Relaxed structures: Co

In pure Co, one Co atom in 27 was replaced by Zr or Re. All runs used one cell of 27 atoms, in which the atoms and the lattice relaxed.

Zr substituting for Co in Co (Fm-3m), 1 in 27, spin-polarized, relaxed in PBEsol:
{"group": "Fm-3m", "cell": {"a": 10.508}, "sites": [["Co", "24e", 0, 0, 0.3312], ["Co", "32f", 0.1671, 0.1671, 0.3329], ["Co", "48h", 0, 0.1723, 0.1723], ["Zr", "4a", 0, 0, 0]]}

Re substituting for Co in Co (Fm-3m), 1 in 27, spin-polarized, relaxed in PBEsol:
{"group": "Fm-3m", "cell": {"a": 10.433}, "sites": [["Co", "24e", 0, 0, 0.3333], ["Co", "32f", 0.1667, 0.1667, 0.3333], ["Co", "48h", 0, 0.1681, 0.1681], ["Re", "4a", 0, 0, 0]]}
